Relaxed structures: Ti2PtAu

One point defect at a time was put into Ti2PtAu: Pt-on-Ti antisite; H interstitial. The perfect cell has 32 atoms. Its lattice was held, and the atoms relaxed.

A neutral Pt-on-Ti antisite in Ti2PtAu (P4/mmm), 32-atom cell, relaxed in PBEsol (VASP):
{"group": "I4mm", "cell": {"a": 7.966, "c": 15.704}, "sites": [["Au", "8d", 0, 0.2499, 0.5035], ["Au", "8d", 0, 0.2506, 0.9958], ["Pt", "2a", 0, 0, 0.1252], ["Pt", "8d", 0, 0.2492, 0.7478], ["Pt", "8d", 0, 0.2497, 0.2526], ["Ti", "2a", 0, 0, 0.3752], ["Ti", "2a", 0, 0, 0.6309], ["Ti", "2a", 0, 0, 0.8677], ["Ti", "4b", 0, 0.5, 0.13], ["Ti", "4b", 0, 0.5, 0.3708], ["Ti", "8c", 0.2429, 0.2429, 0.13], ["Ti", "8c", 0.2494, 0.2494, 0.3701]]}

A neutral H interstitial in Ti2PtAu (P4/mmm), 32-atom cell, relaxed in PBEsol (VASP):
{"group": "I4mm", "cell": {"a": 7.966, "c": 15.704}, "sites": [["Au", "2a", 0, 0, 0.0109], ["Au", "2a", 0, 0, 0.5032], ["Au", "4b", 0, 0.5, 0.0043], ["Au", "8c", 0.2499, 0.2499, 0.5034], ["H", "2a", 0, 0, 0.8741], ["Pt", "2a", 0, 0, 0.2536], ["Pt", "2a", 0, 0, 0.7513], ["Pt", "4b", 0, 0.5, 0.2537], ["Pt", "8c", 0.2499, 0.2499, 0.7535], ["Ti", "8d", 0, 0.2495, 0.6327], ["Ti", "8d", 0, 0.2497, 0.3741], ["Ti", "8d", 0, 0.2516, 0.1339], ["Ti", "8d", 0, 0.2537, 0.8752]]}
